GeSbS (C2/m)

The starting structure is a calculated one from the Alexandria database (agm003611250).

VASP relaxed the cell in r2SCAN+rVV10, with PBE PAW potentials (S, Ge_d, Sb), a 500 eV cutoff, Gaussian smearing of 0.1 eV. That geometry also served for the hybrid HSE06 (VASP).

Computing times, on virtual CPUs of a shared AMD EPYC server
Method | k-points | One run
r2SCAN+rVV10 (VASP) | 11×6×11 | 2.8 min on 12 CPUs
r2SCAN (VASP) | 11×6×11 | 5.6 min on 2 CPUs
SCAN+rVV10 (VASP) | 11×6×11 | 5.2 min on 6 CPUs
HSE06 (VASP) | 10×6×10 | 2.1 h on 16 CPUs
One run is the wall time to compute the 6-atom cell from scratch, at fixed geometry with those k-points, plus any analysis of its bands, orbitals and charges, which differs between methods. HSE06 (VASP) takes its exact exchange from every second k-point along each axis.

A machine-learned potential finds that this structure, once disturbed, distorts and gains at least 19 meV per atom. The formation energy's elemental references include the S8 molecule. HSE06 tends to make a metal's bands too wide and its moments too large, so a GGA is often nearer to measurement. The density of states is a broadened average over interpolated bands, and can be 20% or more from the value at the Fermi level itself.

Property | r2SCAN+rVV10 | HSE06
Formation energy (eV/atom) | −0.166 | n/a
Volume per atom (Å³) | 25.95 | n/a
Density of states at E_F (states/eV per atom) | 0.17 | 0.09

It has no band gap in r2SCAN+rVV10. It has none in HSE06 either.

The crystal is monoclinic (C2/m). Its primitive cell in fractional coordinates:
a, b, c = 3.292, 7.082, 7.51 Å; α, β, γ = 113.65°, 102.66°, 90°
S 0.3652 0.7587 0.7303
S 0.6348 0.2413 0.2697
Ge 0.0712 0.3628 0.1424
Ge 0.9288 0.6372 0.8576
Sb 0.1297 0.7752 0.2595
Sb 0.8703 0.2248 0.7405